Relaxed structures from a DFT study of Sb on Nb's site in LiNbO3 (R3c)

They can include metastable forms and reference structures, such as a clean host or a free molecule. Learned potentials proposed many of the starting structures, and made any amorphous part.

A periodic cell (Li16Nb15O48Sb, charge +3, net moment 1 μB), relaxed in DD-RSH-CAM:
80
Lattice="-5.1376 -8.8986 0 -10.2753 0 0 -5.1376 -2.9662 -9.2559" pbc="T T T"
O -10.606 -10.215 -9.215
Nb -17.704 -10.363 -8.834
Nb -15.467 -6.016 -8.573
Nb -10.325 -5.957 -8.549
Nb -12.954 -10.431 -8.446
O -9.732 -10.387 -8.289
O -17.459 -8.906 -7.733
O -12.304 -8.896 -7.666
O -9.297 -7.217 -7.657
O -11.936 -6.189 -7.679
O -6.786 -6.204 -7.691
O -9.722 -4.395 -7.711
O -14.892 -4.315 -7.707
O -11.922 -2.744 -7.694
O -14.551 -10.6 -7.633
O -14.443 -7.214 -7.635
O -6.817 -2.836 -7.487
Li -12.913 -4.386 -7.073
Li -7.835 -4.566 -6.963
Li -15.486 -8.875 -6.892
Li -10.416 -8.778 -6.847
Sb -5.281 -3.118 -6.259
Nb -7.769 -7.471 -6.247
Nb -12.893 -7.416 -6.224
Nb -10.282 -2.988 -6.23
O -13.817 -3.191 -5.488
O -10.9 -10.384 -5.407
O -8.767 -8.772 -5.402
O -16.401 -7.717 -5.393
O -11.261 -7.678 -5.371
O -11.32 -4.324 -5.392
O -16.047 -10.392 -5.34
O -13.895 -8.709 -5.34
O -8.347 -5.961 -5.33
O -13.517 -5.922 -5.319
O -6.192 -4.457 -5.301
O -8.709 -3.254 -5.345
Li -18.047 -10.426 -4.772
Li -15.438 -6.068 -4.837
Li -12.85 -10.399 -4.689
Li -10.27 -6.019 -4.718
Nb -12.74 -4.429 -4.051
Nb -10.296 -8.954 -3.958
Nb -15.445 -8.937 -3.928
Nb -7.637 -4.526 -3.915
O -11.917 -9.185 -3.093
O -9.701 -7.397 -3.079
O -11.85 -5.695 -3.064
O -4.216 -4.552 -3.074
O -7.105 -2.983 -3.058
O -12.253 -2.919 -3.097
O -6.778 -9.13 -3.047
O -14.876 -7.374 -3.005
O -9.335 -4.709 -3.023
O -9.289 -1.302 -3.033
O -4.134 -1.269 -3.006
O -6.726 -5.796 -2.925
Li -12.841 -7.455 -2.563
Li -7.798 -7.508 -2.504
Li -10.286 -2.938 -2.375
Li -5.149 -2.834 -2.352
Nb -4.886 -5.718 -1.836
Nb -10.124 -5.885 -1.711
Nb -7.708 -1.534 -1.646
Nb -2.551 -1.518 -1.642
O -13.623 -6.106 -0.913
O -13.419 -8.868 -0.773
O -11.145 -7.311 -0.758
O -11.2 -1.819 -0.786
O -6.079 -1.777 -0.775
O -8.109 -8.806 -0.705
O -8.573 -6.232 -0.743
O -10.838 -4.486 -0.691
O -5.717 -4.511 -0.7
O -8.718 -2.756 -0.698
O -3.583 -2.74 -0.731
Li -10.065 -0.411 -0.198
Li -5.049 -0.159 -0.133
Li -7.657 -4.485 -0.027
Li -2.574 -4.434 -0.021

A periodic cell (Li16Nb15O48Sb, charge +2), relaxed in DD-RSH-CAM:
80
Lattice="-5.1376 -8.8986 0 -10.2753 0 0 -5.1376 -2.9662 -9.2559" pbc="T T T"
Nb -17.824 -10.367 -8.762
Nb -15.451 -5.997 -8.582
Nb -10.317 -5.938 -8.553
Nb -12.882 -10.429 -8.482
O -9.708 -10.38 -8.219
O -14.493 -10.625 -7.657
O -17.452 -8.9 -7.705
O -12.302 -8.88 -7.672
O -14.434 -7.21 -7.651
O -9.282 -7.194 -7.664
O -11.928 -6.175 -7.678
O -6.774 -6.196 -7.698
O -9.717 -4.39 -7.697
O -14.876 -4.335 -7.707
O -11.941 -2.739 -7.679
O -6.837 -2.864 -7.477
Li -10.354 -8.847 -7.009
Li -12.902 -4.401 -7.033
Li -15.46 -8.898 -6.92
Li -7.82 -4.56 -6.945
Sb -5.26 -3.081 -6.313
Nb -7.747 -7.466 -6.245
Nb -12.874 -7.425 -6.234
Nb -10.277 -2.985 -6.231
O -13.821 -3.186 -5.478
O -16.037 -10.373 -5.366
O -10.903 -10.372 -5.414
O -8.742 -8.761 -5.391
O -16.385 -7.69 -5.383
O -11.248 -7.668 -5.382
O -11.327 -4.298 -5.378
O -13.883 -8.711 -5.347
O -13.508 -5.92 -5.337
O -8.337 -5.949 -5.338
O -6.179 -4.408 -5.299
O -8.715 -3.25 -5.325
Li -15.423 -6.022 -4.799
Li -12.89 -1.532 -4.751
Li -10.271 -5.997 -4.7
Li -7.71 -1.513 -4.702
Nb -10.3 -8.971 -3.981
Nb -12.791 -4.449 -4.026
Nb -15.432 -8.93 -3.929
Nb -7.629 -4.533 -3.914
O -11.921 -9.194 -3.109
O -6.78 -9.142 -3.068
O -9.721 -7.415 -3.068
O -11.856 -5.702 -3.063
O -12.27 -2.929 -3.098
O -14.858 -7.404 -2.99
O -9.329 -4.736 -3.023
O -4.221 -4.647 -3.037
O -7.098 -2.993 -3.046
O -9.292 -1.318 -3.045
O -4.14 -1.282 -3.023
O -6.736 -5.817 -2.925
Li -12.827 -7.471 -2.498
Li -7.822 -7.517 -2.513
Li -10.28 -2.964 -2.386
Li -5.135 -2.892 -2.349
Nb -10.159 -5.912 -1.691
Nb -4.94 -5.798 -1.731
Nb -7.702 -1.532 -1.649
Nb -2.549 -1.512 -1.647
O -13.636 -6.07 -0.874
O -13.412 -8.869 -0.806
O -11.199 -1.797 -0.792
O -6.075 -1.754 -0.767
O -8.135 -8.809 -0.733
O -11.237 -7.269 -0.734
O -8.589 -6.241 -0.749
O -10.836 -4.469 -0.708
O -5.733 -4.482 -0.702
O -8.709 -2.764 -0.705
O -3.581 -2.739 -0.735
Li -10.105 -0.263 -0.215
O -5.512 -7.35 -0.058
Li -5.068 -0.089 -0.117
Li -7.674 -4.478 -0.03
Li -2.568 -4.415 -0.021

A periodic cell (Li16Nb15O48Sb), relaxed in DD-RSH-CAM:
80
Lattice="-5.1376 -8.8986 0 -10.2753 0 0 -5.1376 -2.9662 -9.2559" pbc="T T T"
Nb -17.96 -10.382 -8.552
Nb -12.853 -10.358 -8.555
Nb -15.424 -5.951 -8.554
Nb -10.274 -5.931 -8.534
O -14.456 -10.617 -7.669
O -17.374 -8.869 -7.667
O -12.238 -8.865 -7.671
O -14.41 -7.214 -7.663
O -9.27 -7.223 -7.655
O -11.898 -6.164 -7.66
O -6.757 -6.169 -7.677
O -9.661 -4.416 -7.656
O -11.832 -2.765 -7.673
O -9.339 -10.627 -7.627
O -14.811 -4.393 -7.63
O -6.675 -2.773 -7.631
Li -15.413 -8.902 -6.954
Li -10.287 -8.9 -6.933
Li -7.693 -4.47 -6.942
Li -12.83 -4.45 -6.935
Sb -5.137 -2.965 -6.33
Nb -12.843 -7.407 -6.217
Nb -7.716 -7.418 -6.216
Nb -10.271 -2.97 -6.215
O -16.024 -10.345 -5.355
O -10.898 -10.316 -5.352
O -13.857 -8.706 -5.355
O -8.321 -5.901 -5.355
O -11.28 -4.257 -5.354
O -6.17 -4.28 -5.355
O -8.706 -8.708 -5.339
O -16.364 -7.645 -5.347
O -11.23 -7.64 -5.345
O -13.465 -5.905 -5.341
O -13.761 -3.2 -5.35
O -8.661 -3.181 -5.33
Li -12.825 -10.377 -4.674
Li -5.154 -5.914 -4.67
Li -12.855 -1.5 -4.668
Li -10.274 -5.931 -4.638
Nb -15.413 -8.897 -3.913
Nb -10.288 -8.942 -3.93
Nb -12.876 -4.413 -3.932
Nb -7.661 -4.434 -3.93
O -11.906 -9.134 -3.03
O -6.758 -9.133 -3.033
O -14.801 -7.385 -3.029
O -9.681 -7.397 -3.034
O -11.839 -5.711 -3.033
O -6.691 -5.743 -3.031
O -9.304 -4.693 -3.04
O -4.192 -4.682 -3.019
O -12.232 -2.924 -3.03
O -7.09 -2.933 -3.012
O -9.27 -1.288 -3.028
O -4.133 -1.293 -3.015
Li -12.841 -7.401 -2.351
Li -7.718 -7.42 -2.354
Li -10.265 -2.976 -2.355
Li -5.136 -2.968 -2.325
Nb -10.277 -5.933 -1.644
Nb -5.148 -5.931 -1.599
Nb -7.705 -1.475 -1.598
Nb -2.567 -1.486 -1.599
O -13.461 -8.857 -0.715
O -8.309 -8.873 -0.706
O -11.299 -7.206 -0.721
O -6.153 -7.23 -0.721
O -13.81 -6.169 -0.701
O -8.664 -6.181 -0.715
O -10.865 -4.411 -0.72
O -5.755 -4.415 -0.717
O -8.717 -2.756 -0.705
O -3.579 -2.776 -0.718
O -11.222 -1.713 -0.713
O -6.089 -1.708 -0.709
Li -15.412 -8.896 -0.074
Li -10.268 -8.893 -0.027
Li -12.845 -4.456 -0.03
Li -7.71 -4.44 -0.03

A periodic cell (Li16Nb15O48Sb, charge -1, net moment 1 μB), relaxed in DD-RSH-CAM:
80
Lattice="-5.1376 -8.8986 0 -10.2753 0 0 -5.1376 -2.9662 -9.2559" pbc="T T T"
Li -12.83 -7.409 -9.218
Nb -17.953 -10.379 -8.558
Nb -12.889 -10.359 -8.588
Nb -15.422 -5.957 -8.557
Nb -10.269 -5.921 -8.538
O -14.49 -10.609 -7.663
O -17.369 -8.866 -7.669
O -14.42 -7.217 -7.667
O -9.267 -7.218 -7.656
O -6.758 -6.171 -7.675
O -11.885 -6.124 -7.666
O -9.645 -4.409 -7.664
O -11.833 -2.77 -7.676
O -9.322 -10.61 -7.635
O -12.206 -8.773 -7.588
O -14.794 -4.411 -7.637
O -6.628 -2.832 -7.626
Li -7.671 -4.435 -6.951
Li -15.405 -8.902 -6.925
Li -10.312 -8.904 -6.921
Li -12.85 -4.449 -6.908
Sb -5.155 -2.957 -6.347
Nb -12.796 -7.469 -6.25
Nb -7.718 -7.417 -6.223
Nb -10.259 -2.96 -6.225
O -16.023 -10.341 -5.353
O -13.443 -5.888 -5.364
O -8.319 -5.903 -5.358
O -11.275 -4.244 -5.368
O -13.78 -3.196 -5.366
O -10.899 -10.304 -5.339
O -13.86 -8.701 -5.334
O -8.702 -8.708 -5.339
O -16.364 -7.647 -5.348
O -11.204 -7.611 -5.307
O -6.165 -4.285 -5.33
O -8.651 -3.182 -5.335
Li -12.813 -10.369 -4.675
Li -15.406 -5.91 -4.688
Li -12.857 -1.532 -4.662
Li -10.279 -5.929 -4.61
Nb -12.896 -4.455 -3.97
Nb -15.41 -8.897 -3.909
Nb -10.287 -8.941 -3.928
Nb -7.654 -4.434 -3.938
O -9.318 -4.695 -3.061
O -12.252 -2.938 -3.072
O -11.907 -9.139 -3.027
O -6.758 -9.131 -3.036
O -14.802 -7.387 -3.022
O -9.681 -7.395 -3.03
O -11.849 -5.714 -3.048
O -6.702 -5.749 -3.026
O -4.208 -4.694 -3.031
O -7.093 -2.939 -3.012
O -9.271 -1.291 -3.024
O -4.137 -1.297 -3.021
Li -12.827 -7.393 -2.341
Li -7.73 -7.429 -2.322
Li -10.292 -2.992 -2.35
Li -5.13 -2.977 -2.307
Nb -10.271 -5.915 -1.654
Nb -5.15 -5.926 -1.597
Nb -7.711 -1.477 -1.593
Nb -2.563 -1.509 -1.615
O -13.467 -8.864 -0.714
O -8.319 -8.923 -0.719
O -11.313 -7.198 -0.732
O -6.161 -7.22 -0.726
O -13.816 -6.165 -0.702
O -8.681 -6.145 -0.747
O -10.88 -4.39 -0.728
O -5.76 -4.409 -0.719
O -8.704 -2.766 -0.704
O -3.582 -2.8 -0.733
O -11.211 -1.721 -0.736
O -6.084 -1.703 -0.719
Li -10.258 -8.887 -0.016
Li -5.187 -8.905 -0.027
Li -12.842 -4.453 -0.027

A periodic cell (Li16Nb15O48Sb, charge -2), relaxed in DD-RSH-CAM:
80
Lattice="-5.1376 -8.8986 0 -10.2753 0 0 -5.1376 -2.9662 -9.2559" pbc="T T T"
Li -5.154 -2.958 -9.154
Nb -12.917 -10.358 -8.572
Nb -17.942 -10.321 -8.572
Nb -15.393 -5.989 -8.572
Nb -10.278 -5.922 -8.551
O -6.92 -2.856 -7.855
O -9.298 -10.36 -7.844
O -14.624 -4.548 -7.834
O -14.544 -10.572 -7.688
O -17.306 -8.806 -7.689
O -14.399 -7.293 -7.688
O -9.258 -7.203 -7.671
O -11.898 -6.175 -7.676
O -6.751 -6.147 -7.654
O -9.681 -4.401 -7.674
O -12.232 -8.872 -7.648
O -11.853 -2.758 -7.645
Li -15.416 -8.891 -6.956
Li -10.311 -8.902 -6.928
Li -7.685 -4.467 -6.937
Li -12.838 -4.411 -6.934
Nb -12.842 -7.401 -6.231
Nb -7.718 -7.407 -6.233
Nb -10.279 -2.965 -6.233
Sb -5.141 -2.961 -6.167
O -8.711 -8.717 -5.37
O -13.482 -5.886 -5.37
O -8.357 -5.921 -5.359
O -11.24 -4.268 -5.356
O -8.644 -3.174 -5.367
O -16.022 -10.339 -5.337
O -13.864 -8.694 -5.341
O -16.367 -7.645 -5.334
O -11.239 -7.584 -5.35
O -11.007 -10.195 -5.233
O -6.202 -4.415 -5.234
O -13.623 -3.16 -5.238
Li -17.95 -10.375 -4.634
Li -12.866 -10.339 -4.635
Li -5.157 -5.955 -4.632
Li -10.272 -5.927 -4.611
Nb -15.415 -8.887 -3.93
Nb -10.304 -8.944 -3.912
Nb -12.876 -4.395 -3.91
Nb -7.655 -4.433 -3.915
O -6.76 -9.145 -3.051
O -9.666 -7.35 -3.083
O -11.824 -5.743 -3.074
O -9.342 -4.678 -3.077
O -11.898 -9.082 -2.958
O -14.819 -7.364 -3.05
O -6.73 -5.747 -2.966
O -4.21 -4.657 -3.038
O -12.202 -2.94 -2.968
O -7.071 -2.914 -3.036
O -9.25 -1.27 -3.05
O -4.137 -1.309 -3.036
Li -12.812 -7.362 -2.32
Li -7.766 -7.393 -2.321
Li -10.255 -3.012 -2.319
Li -5.139 -2.959 -2.264
Nb -10.281 -5.929 -1.702
Nb -5.143 -5.943 -1.594
Nb -7.727 -1.462 -1.592
Nb -2.559 -1.461 -1.591
O -8.386 -8.831 -0.818
O -11.288 -7.215 -0.782
O -8.659 -6.161 -0.781
O -13.746 -6.117 -0.812
O -10.886 -4.404 -0.786
O -8.712 -2.823 -0.811
O -13.472 -8.87 -0.713
O -6.134 -7.219 -0.721
O -5.741 -4.405 -0.717
O -3.591 -2.757 -0.718
O -11.236 -1.686 -0.714
O -6.096 -1.717 -0.71
Li -10.307 -8.875 -0.023
Li -7.707 -4.467 -0.022
Li -12.818 -4.425 -0.023

A periodic cell (Li16Nb15O48Sb, charge +1, net moment 1 μB), relaxed in DD-RSH-CAM:
80
Lattice="-5.1376 -8.8986 0 -10.2753 0 0 -5.1376 -2.9662 -9.2559" pbc="T T T"
Nb -17.963 -10.383 -8.553
Nb -12.848 -10.373 -8.555
Nb -15.426 -5.99 -8.573
Nb -10.273 -5.903 -8.55
O -14.446 -10.623 -7.66
O -17.39 -8.876 -7.653
O -14.394 -7.236 -7.673
O -9.236 -7.198 -7.678
O -11.877 -6.197 -7.651
O -6.732 -6.165 -7.651
O -14.732 -4.428 -7.68
O -9.665 -4.405 -7.654
O -11.837 -2.763 -7.671
O -9.362 -10.614 -7.587
O -12.201 -8.902 -7.645
O -6.657 -2.806 -7.645
Li -10.222 -8.786 -7.11
Li -15.422 -8.914 -6.938
Li -12.77 -4.477 -6.946
Li -7.721 -4.47 -6.931
Sb -5.097 -3.081 -6.433
Nb -12.855 -7.428 -6.223
Nb -7.726 -7.413 -6.213
Nb -10.277 -2.959 -6.216
O -16.034 -10.344 -5.351
O -13.872 -8.715 -5.358
O -8.761 -8.711 -5.355
O -11.293 -4.255 -5.364
O -6.149 -4.285 -5.373
O -13.792 -3.209 -5.356
O -11.01 -10.449 -5.281
O -16.38 -7.651 -5.339
O -11.221 -7.73 -5.343
O -13.44 -5.929 -5.337
O -8.328 -5.898 -5.345
O -8.669 -3.189 -5.325
Li -10.283 -5.873 -4.655
Li -5.151 -5.917 -4.658
Li -2.611 -1.508 -4.695
Li -7.829 -1.475 -4.602
Nb -15.432 -8.879 -3.909
Nb -10.246 -8.823 -3.86
Nb -12.866 -4.419 -3.931
Nb -7.664 -4.423 -3.926
O -4.148 -1.285 -3.05
O -11.875 -9.1 -3.013
O -6.769 -9.124 -3.027
O -14.807 -7.377 -3.029
O -9.615 -7.352 -2.986
O -11.81 -5.711 -3.04
O -6.688 -5.725 -3.03
O -9.291 -4.671 -3.018
O -4.181 -4.692 -3.018
O -12.238 -2.92 -3.04
O -7.075 -2.901 -3.04
O -9.258 -1.272 -3.04
Li -12.85 -7.385 -2.35
Li -10.261 -2.943 -2.385
Li -7.664 -7.396 -2.309
Li -5.126 -2.96 -2.333
Nb -10.271 -5.903 -1.614
Nb -5.147 -5.918 -1.599
Nb -7.706 -1.467 -1.594
Nb -2.566 -1.481 -1.603
O -8.312 -8.864 -0.711
O -13.462 -8.849 -0.716
O -11.295 -7.183 -0.706
O -6.166 -7.224 -0.733
O -13.82 -6.17 -0.683
O -8.67 -6.158 -0.676
O -10.896 -4.389 -0.709
O -5.754 -4.409 -0.717
O -8.714 -2.763 -0.727
O -3.59 -2.768 -0.734
O -11.229 -1.717 -0.72
O -6.091 -1.701 -0.701
Li -15.426 -8.898 -0.176
Li -10.265 -8.884 -0.018
Li -7.685 -4.43 -0.029
Li -2.613 -4.448 -0.02
